Relaxed structures: CdZnAs4

In CdZnAs4, one As atom in 16 was replaced by P, Ge or Te. All runs used one cell of 24 atoms, in which the atoms and the lattice relaxed.

P substituting for As in CdZnAs4 (F222), 1 in 16, relaxed in r2SCAN:
24
Lattice="4.5352 5.4263 -5.7053 -4.5355 5.4331 -5.6991 4.5276 5.3719 5.6477" pbc="T T T"
As -0.512 9.753 -7.51
Cd 4.521 5.441 -5.71
Cd 0.052 5.533 -5.661
Cd 2.256 10.842 -5.737
As -1.738 4.321 -3.94
As 2.761 4.358 -3.906
As -2.787 6.513 -3.917
As 0.522 9.716 -3.945
As 5.033 9.701 -3.944
As 4.011 11.906 -3.945
P 1.75 6.444 -3.838
Zn -1.129 8.125 -2.883
Zn 3.343 8.066 -2.939
Zn 5.671 13.523 -2.927
Zn 1.139 2.711 -2.845
As -0.526 4.32 -1.818
As 0.543 6.503 -1.841
As 5.043 6.523 -1.815
As 1.747 9.714 -1.83
As 6.27 9.714 -1.834
As 2.788 11.91 -1.829
As 7.31 11.91 -1.848
Cd 2.253 5.377 -0.021
As 4.014 6.477 1.751

P substituting for As in CdZnAs4 (F222), 1 in 16, relaxed in PBE:
24
Lattice="4.5845 5.4718 -5.7661 -4.5843 5.4818 -5.7565 4.5726 5.4212 5.7086" pbc="T T T"
As -0.521 9.836 -7.581
Cd 4.57 5.489 -5.774
Cd 2.279 10.939 -5.797
Cd 0.061 5.586 -5.716
As -1.753 4.358 -3.985
As -2.822 6.575 -3.959
As 0.529 9.803 -3.986
As 5.087 9.781 -3.984
As 4.048 12.012 -3.984
As 2.794 4.395 -3.948
P 1.764 6.498 -3.875
Zn 3.37 8.132 -2.975
Zn 5.729 13.644 -2.956
Zn 1.153 2.735 -2.873
Zn -1.143 8.2 -2.913
As 0.552 6.563 -1.859
As 7.39 12.017 -1.866
As -0.538 4.354 -1.833
As 5.1 6.585 -1.833
As 1.76 9.796 -1.842
As 6.331 9.794 -1.849
As 2.821 12.017 -1.84
Cd 2.273 5.423 -0.02
As 4.051 6.54 1.767

Ge substituting for As in CdZnAs4 (F222), 1 in 16, relaxed in r2SCAN:
24
Lattice="4.5788 5.4852 -5.7241 -4.537 5.4766 -5.6988 4.5472 5.3974 5.6155" pbc="T T T"
Zn 1.172 8.23 -8.568
As -0.498 9.835 -7.55
Cd 2.287 10.909 -5.766
Cd 4.566 16.315 -5.794
Cd 0.03 5.531 -5.691
As 2.79 4.309 -3.965
As 0.526 9.788 -3.97
As 5.112 9.816 -3.98
As 4.048 12.001 -3.971
As -1.751 4.348 -3.917
As -2.792 6.545 -3.914
Ge 1.83 6.565 -3.884
Zn 3.463 8.214 -2.984
Zn -1.111 8.163 -2.906
As 1.795 9.797 -1.865
As 6.354 9.811 -1.884
As 2.807 12.003 -1.866
As 7.379 12.018 -1.879
As -0.507 4.355 -1.813
As 0.503 6.565 -1.818
As 5.073 6.57 -1.843
Cd 2.274 5.456 -0.057
As 4.036 6.513 1.736
Zn 5.704 8.134 2.749

Ge substituting for As in CdZnAs4 (F222), 1 in 16, relaxed in PBE:
24
Lattice="4.6247 5.5378 -5.786 -4.5966 5.5311 -5.7698 4.6044 5.4413 5.678" pbc="T T T"
Zn 1.18 8.309 -8.667
As -0.515 9.924 -7.635
Cd 4.606 16.471 -5.864
Cd 0.021 5.631 -5.756
Cd 2.302 11.02 -5.835
As 2.83 4.344 -4.005
As -1.768 4.382 -3.974
As -2.83 6.605 -3.965
As 0.533 9.866 -4.018
As 5.173 9.903 -4.033
As 4.086 12.112 -4.025
Ge 1.842 6.624 -3.935
Zn 3.504 8.286 -3.03
Zn -1.131 8.237 -2.934
As 5.131 6.629 -1.856
As 1.806 9.879 -1.888
As 6.409 9.894 -1.903
As 2.833 12.112 -1.892
As 7.459 12.124 -1.894
As -0.524 4.39 -1.84
As 0.502 6.624 -1.831
Cd 2.298 5.523 -0.061
As 4.083 6.565 1.756
Zn 5.774 8.202 2.774

Te substituting for As in CdZnAs4 (F222), 1 in 16, relaxed in r2SCAN:
24
Lattice="4.6286 5.3771 -5.6332 -4.6372 5.372 -5.6448 4.6434 5.5055 5.7663" pbc="T T T"
Zn 1.132 8.049 -8.435
As -0.544 9.679 -7.375
Cd -4.596 5.393 -5.658
Cd 2.33 10.848 -5.559
As 2.911 4.192 -3.866
As -2.843 6.524 -3.861
Te 1.773 6.603 -3.942
As -1.818 4.312 -3.797
As 0.523 9.76 -3.793
As 5.177 9.785 -3.786
As 4.102 11.986 -3.777
Zn 1.143 2.68 -2.81
Zn -1.182 8.141 -2.792
Zn 3.586 8.242 -2.586
As -0.521 4.297 -1.721
As 0.456 6.524 -1.656
As 5.18 6.495 -1.743
As 1.777 9.757 -1.691
As 6.447 9.756 -1.689
As 2.842 11.954 -1.676
As 7.484 11.958 -1.658
Cd 4.519 10.553 0.022
Cd 2.352 5.46 0.066
As 4.109 6.6 1.869

Te substituting for As in CdZnAs4 (F222), 1 in 16, relaxed in PBE:
24
Lattice="4.6867 5.4339 -5.6997 -4.7011 5.4281 -5.7167 4.7081 5.5407 5.8178" pbc="T T T"
Zn 1.142 8.131 -8.542
As -0.555 9.776 -7.47
Cd -4.662 5.458 -5.731
Cd 2.357 10.952 -5.638
Te 1.798 6.648 -3.981
As 2.956 4.227 -3.915
As -1.841 4.352 -3.852
As -2.884 6.587 -3.917
As 0.533 9.842 -3.857
As 5.248 9.871 -3.85
As 4.15 12.094 -3.839
Zn -1.196 8.214 -2.839
Zn 3.635 8.32 -2.621
As -0.534 4.336 -1.75
As 5.253 6.558 -1.767
As 0.463 6.585 -1.678
As 1.795 9.843 -1.728
As 6.526 9.845 -1.725
As 2.878 12.064 -1.713
As 7.582 12.069 -1.688
Cd 4.576 10.65 0
Cd 2.385 5.512 0.057
As 4.162 6.646 1.88
Zn 5.863 8.248 2.973
